Relaxed structures: MgCNi3

In MgCNi3, every Ni atom was replaced by Co or Ag. Each began in the structure of MgCNi3, and the atoms and the lattice relaxed within its symmetry.

MgCNi3 (Pm-3m), relaxed in PBEsol (VASP):
{"group": "Pm-3m", "cell": {"a": 3.774}, "sites": [["C", "1b", 0.5, 0.5, 0.5], ["Mg", "1a", 0, 0, 0], ["Ni", "3c", 0, 0.5, 0.5]]}

MgCNi3 (Pm-3m), relaxed in RPBE (GPAW):
{"group": "Pm-3m", "cell": {"a": 3.85}, "sites": [["C", "1b", 0.5, 0.5, 0.5], ["Mg", "1a", 0, 0, 0], ["Ni", "3c", 0, 0.5, 0.5]]}

MgCAg3 (Pm-3m), relaxed in PBEsol (VASP):
{"group": "Pm-3m", "cell": {"a": 4.281}, "sites": [["Ag", "3c", 0, 0.5, 0.5], ["C", "1b", 0.5, 0.5, 0.5], ["Mg", "1a", 0, 0, 0]]}

MgCAg3 (Pm-3m), relaxed in RPBE (GPAW):
{"group": "Pm-3m", "cell": {"a": 4.401}, "sites": [["Ag", "3c", 0, 0.5, 0.5], ["C", "1b", 0.5, 0.5, 0.5], ["Mg", "1a", 0, 0, 0]]}
